Relaxed structures: ZnGaPS

One point defect at a time was put into ZnGaPS: P-on-S antisite; Ga vacancy. The perfect cell has 28 atoms. Its lattice was held, and the atoms relaxed.

A neutral P-on-S antisite in ZnGaPS (R3m), 28-atom cell, relaxed in r2SCAN (VASP):
{"group": "R3", "cell": {"a": 10.139, "c": 18.825}, "sites": [["Ga", "3a", 0, 0, 0.9321], ["Ga", "9b", 0.0491, 0.8101, 0.5954], ["Ga", "9b", 0.1432, 0.4287, 0.9279], ["P", "3a", 0, 0, 0.0534], ["P", "3a", 0, 0, 0.5542], ["P", "9b", 0.0481, 0.8083, 0.2206], ["P", "9b", 0.1429, 0.4291, 0.5533], ["S", "9b", 0.0463, 0.8095, 0.7192], ["S", "9b", 0.144, 0.4299, 0.0519], ["Zn", "3a", 0, 0, 0.43], ["Zn", "9b", 0.0468, 0.8138, 0.0957], ["Zn", "9b", 0.1412, 0.4278, 0.4294]]}

A neutral P-on-S antisite in ZnGaPS (R3m), 28-atom cell, relaxed in PBEsol (VASP):
{"group": "R3", "cell": {"a": 10.102, "c": 18.743}, "sites": [["Ga", "3a", 0, 0, 0.0677], ["Ga", "9b", 0.0479, 0.238, 0.7387], ["Ga", "9b", 0.1436, 0.716, 0.0711], ["P", "3a", 0, 0, 0.4461], ["P", "3a", 0, 0, 0.9461], ["P", "9b", 0.047, 0.2372, 0.1136], ["P", "9b", 0.1416, 0.7149, 0.4463], ["S", "9b", 0.0475, 0.2368, 0.6144], ["S", "9b", 0.1427, 0.713, 0.9471], ["Zn", "3a", 0, 0, 0.5704], ["Zn", "9b", 0.0467, 0.2388, 0.2376], ["Zn", "9b", 0.1467, 0.7137, 0.5711]]}

A neutral Ga vacancy in ZnGaPS (R3m), 28-atom cell, spin-polarized, relaxed in r2SCAN (VASP):
{"group": "R3", "cell": {"a": 10.139, "c": 18.825}, "sites": [["Ga", "9b", 0.0464, 0.8076, 0.5954], ["Ga", "9b", 0.1447, 0.4295, 0.9301], ["P", "3a", 0, 0, 0.5553], ["P", "9b", 0.0481, 0.8107, 0.2209], ["P", "9b", 0.1358, 0.4207, 0.5533], ["S", "3a", 0, 0, 0.0424], ["S", "9b", 0.0478, 0.8077, 0.7194], ["S", "9b", 0.1427, 0.4279, 0.054], ["Zn", "3a", 0, 0, 0.4312], ["Zn", "9b", 0.0452, 0.8209, 0.0955], ["Zn", "9b", 0.1454, 0.4316, 0.4293]]}

A neutral Ga vacancy in ZnGaPS (R3m), 28-atom cell, spin-polarized, relaxed in PBEsol (VASP) (doubtful):
{"group": "R3", "cell": {"a": 10.102, "c": 18.743}, "sites": [["Ga", "9b", 0.0549, 0.2464, 0.7375], ["Ga", "9b", 0.1425, 0.7227, 0.0722], ["P", "3a", 0, 0, 0.4459], ["P", "9b", 0.0414, 0.2155, 0.1122], ["P", "9b", 0.1456, 0.7196, 0.4456], ["S", "3a", 0, 0, 0.9555], ["S", "9b", 0.048, 0.2398, 0.6128], ["S", "9b", 0.141, 0.7156, 0.9478], ["Zn", "3a", 0, 0, 0.5707], ["Zn", "9b", 0.0474, 0.2352, 0.2365], ["Zn", "9b", 0.1538, 0.7119, 0.5706]]}
